Relaxed structures: TaNb7AsP7

One point defect at a time was put into TaNb7AsP7: Nb vacancy (site 1 of 5); Ta-on-Nb antisite (site 1 of 5); Nb vacancy (site 3 of 5). The perfect cell has 32 atoms. Its lattice was held, and the atoms relaxed.

TaNb7AsP7 (P2), relaxed in r2SCAN:
{"group": "P2", "cell": {"a": 4.741, "b": 11.488, "c": 4.742, "beta": 90.13}, "sites": [["As", "1b", 0, 0.8337, 0.5], ["Nb", "1b", 0, 0.2512, 0.5], ["Nb", "1c", 0.5, 0.2509, 0], ["Nb", "1d", 0.5, 0.7461, 0.5], ["Nb", "2e", 0.2503, 0.4991, 0.7496], ["Nb", "2e", 0.2545, 0.0028, 0.2445], ["P", "1a", 0, 0.333, 0], ["P", "1c", 0.5, 0.8313, 0], ["P", "1d", 0.5, 0.333, 0.5], ["P", "2e", 0.2487, 0.0845, 0.7479], ["P", "2e", 0.2492, 0.5812, 0.2493], ["Ta", "1a", 0, 0.7465, 0]]}

TaNb7AsP7 (P2), relaxed in PBEsol:
{"group": "P2", "cell": {"a": 4.715, "b": 11.325, "c": 4.717, "beta": 90.15}, "sites": [["As", "1b", 0, 0.8338, 0.5], ["Nb", "1b", 0, 0.2515, 0.5], ["Nb", "1c", 0.5, 0.2513, 0], ["Nb", "1d", 0.5, 0.7464, 0.5], ["Nb", "2e", 0.2503, 0.4993, 0.7496], ["Nb", "2e", 0.2549, 0.0032, 0.2442], ["P", "1a", 0, 0.3326, 0], ["P", "1c", 0.5, 0.8312, 0], ["P", "1d", 0.5, 0.3326, 0.5], ["P", "2e", 0.2484, 0.0843, 0.7476], ["P", "2e", 0.2495, 0.5806, 0.2496], ["Ta", "1a", 0, 0.7468, 0]]}

A neutral Nb vacancy (site 1 of 5) in TaNb7AsP7 (P2), 32-atom cell, relaxed in r2SCAN:
31
Lattice="-4.7371 0 4.7356 4.7475 0 4.7459 0 11.4882 0" pbc="T T T"
P 0.02 3.876 0.021
Ta 0.04 8.55 0.041
Nb -1.165 0.024 1.206
Nb 1.193 5.754 1.192
Nb 2.334 8.549 2.334
Nb 0.024 2.873 2.351
P 2.356 3.873 2.357
P -0.011 9.556 2.384
Nb 1.164 0.023 3.543
Nb -1.186 5.748 3.55
P -1.191 0.987 3.561
P 3.55 0.96 3.567
P 1.17 6.678 3.578
Nb 2.389 2.874 4.732
As -2.347 9.589 4.719
As 2.411 9.561 4.711
Nb -2.386 2.876 4.761
P 0.033 3.821 4.77
Ta 0.024 8.576 4.759
P -3.54 0.954 5.916
P 1.202 0.973 5.921
Nb 1.194 5.772 5.929
P -1.157 6.679 5.906
P 3.544 6.672 5.928
Nb -1.144 0.024 5.951
Nb -0.006 2.871 7.127
P 2.351 3.819 7.087
Nb 2.361 8.571 7.095
P -0.021 9.532 7.141
Nb 1.165 0.024 8.267
P 1.193 6.673 8.279

A neutral Nb vacancy (site 1 of 5) in TaNb7AsP7 (P2), 32-atom cell, relaxed in PBEsol:
31
Lattice="-4.7103 0 4.7088 4.7228 0 4.7214 0 11.3254 0" pbc="T T T"
P 0.005 3.844 0.007
Ta 0.032 8.433 0.032
Nb -1.156 0.029 1.203
Nb 0.026 2.844 2.336
Nb 2.331 8.433 2.33
P 2.357 3.842 2.359
P -0.012 9.412 2.372
Nb 1.155 0.029 3.521
P -1.186 0.976 3.544
Nb -1.178 5.667 3.531
P 3.53 0.947 3.551
P 1.19 6.563 3.558
Nb -2.375 2.847 4.736
Nb 2.377 2.841 4.708
P 0.026 3.759 4.736
Ta 0.028 8.45 4.735
As -2.332 9.446 4.692
As 2.397 9.431 4.687
Nb -1.137 0.029 5.918
P -3.518 0.942 5.882
P 1.198 0.96 5.889
Nb -3.524 5.675 5.893
Nb 1.19 5.678 5.897
P -1.15 6.563 5.899
P 3.526 6.556 5.875
Nb -0.004 2.839 7.088
P 2.347 3.757 7.057
Nb 2.349 8.446 7.055
P -0.018 9.398 7.102
Nb 1.162 0.029 8.223
P 1.169 6.557 8.233

A neutral Ta-on-Nb antisite (site 1 of 5) in TaNb7AsP7 (P2), 32-atom cell, relaxed in r2SCAN:
32
Lattice="-4.7371 0 4.7356 4.7475 0 4.7459 0 11.4882 0" pbc="T T T"
Nb -1.158 0.032 1.205
Nb 1.189 5.734 1.188
Nb 0.003 2.884 2.37
P -2.367 3.824 2.369
P 2.376 3.831 2.375
Nb -2.369 8.569 2.368
Nb 2.376 8.571 2.375
P 0.003 9.549 2.37
Nb 1.163 0.032 3.535
P -1.192 0.972 3.56
P 3.55 0.972 3.565
Nb -1.184 5.735 3.553
Ta 3.559 5.735 3.558
P 1.189 6.675 3.561
Nb -2.366 2.887 4.739
Nb 2.375 2.887 4.745
P 0.004 3.824 4.739
P 4.745 3.831 4.744
Ta 0.005 8.574 4.741
Ta 4.745 8.576 4.743
As -2.367 9.576 4.739
As 2.375 9.579 4.745
Nb -1.154 0.032 5.945
P -3.54 0.972 5.916
P 1.202 0.971 5.921
Nb 1.194 5.728 5.929
P -1.175 6.675 5.924
P 3.566 6.675 5.923
Nb 0.009 2.884 7.11
P 0.009 9.551 7.11
Nb 1.169 0.032 8.277
P 1.188 6.675 8.301

A neutral Ta-on-Nb antisite (site 1 of 5) in TaNb7AsP7 (P2), 32-atom cell, relaxed in PBEsol:
32
Lattice="-4.7103 0 4.7088 4.7228 0 4.7214 0 11.3254 0" pbc="T T T"
Nb -1.15 0.037 1.2
Nb 1.183 5.654 1.182
Nb 0.004 2.846 2.357
P -2.354 3.765 2.356
P 2.363 3.769 2.362
Nb -2.355 8.453 2.355
Nb 2.364 8.453 2.363
P 0.004 9.413 2.357
Nb 1.156 0.037 3.514
P -1.186 0.955 3.542
P 3.531 0.955 3.548
Nb -1.176 5.655 3.533
Ta 3.54 5.656 3.54
P -3.535 6.575 3.534
P 1.183 6.575 3.54
Nb -2.352 2.849 4.712
Nb 2.363 2.849 4.72
P 0.005 3.765 4.714
P 4.722 3.77 4.72
Ta 0.006 8.457 4.715
Ta 4.721 8.458 4.719
As -2.353 9.442 4.713
As 2.363 9.445 4.719
Nb -1.145 0.037 5.915
P -3.518 0.955 5.882
P 1.198 0.955 5.888
Nb 1.189 5.65 5.897
P -1.169 6.575 5.891
P 3.547 6.575 5.896
Nb 0.011 2.846 7.071
P 0.01 9.415 7.071
Nb 1.163 0.037 8.231

A neutral Nb vacancy (site 3 of 5) in TaNb7AsP7 (P2), 32-atom cell, relaxed in r2SCAN:
31
Lattice="-4.7371 0 4.7356 4.7475 0 4.7459 0 11.4882 0" pbc="T T T"
Nb -1.164 0.041 1.2
P 1.168 0.975 1.185
Nb 1.187 5.724 1.194
Nb 0.013 2.886 2.379
Nb -2.379 8.573 2.411
P 0.036 9.545 2.405
Nb 1.159 0.065 3.525
P -1.183 0.975 3.533
P 3.519 0.964 3.571
Nb -1.178 5.726 3.552
Nb 3.557 5.725 3.56
P -3.551 6.666 3.563
P 1.187 6.667 3.559
Nb -2.402 2.862 4.701
Nb 2.358 2.875 4.723
Ta -4.695 8.58 4.725
As 2.356 9.561 4.727
P -0.026 3.811 4.765
P 4.732 3.829 4.752
Ta -0.009 8.544 4.758
As -2.334 9.702 4.77
P 1.207 0.964 5.885
Nb 1.194 5.727 5.927
P -1.178 6.656 5.924
P 3.566 6.702 5.926
Nb 0.037 2.858 7.139
P -2.338 3.809 7.076
P 2.385 3.83 7.097
Nb -2.354 8.55 7.101
P 0.038 9.564 7.14
Nb 1.147 0.053 8.249

A neutral Nb vacancy (site 3 of 5) in TaNb7AsP7 (P2), 32-atom cell, relaxed in PBEsol:
31
Lattice="-4.7103 0 4.7088 4.7228 0 4.7214 0 11.3254 0" pbc="T T T"
Nb -1.156 0.042 1.195
Nb 1.178 5.645 1.186
Nb 0.015 2.842 2.368
Nb -2.369 8.467 2.404
P 0.029 9.406 2.383
Nb 1.152 0.052 3.507
P -1.178 0.946 3.538
P 3.498 0.933 3.53
Nb -1.172 5.646 3.53
Nb 3.54 5.645 3.544
P -3.529 6.568 3.541
P 1.182 6.566 3.539
Nb -2.381 2.827 4.682
Nb 2.344 2.831 4.697
P -0.024 3.753 4.74
P 4.706 3.763 4.73
Ta -0.006 8.434 4.728
Ta -4.661 8.472 4.695
As 2.352 9.421 4.707
As -2.304 9.605 4.761
P -3.524 0.946 5.886
P 1.18 0.934 5.852
Nb 1.191 5.647 5.896
P -1.171 6.558 5.892
P 3.546 6.61 5.896
P -2.324 3.752 7.039
Nb 0.031 2.821 7.093
P 2.377 3.763 7.058
Nb -2.342 8.435 7.061
P 0.023 9.455 7.085
Nb 1.142 0.057 8.205
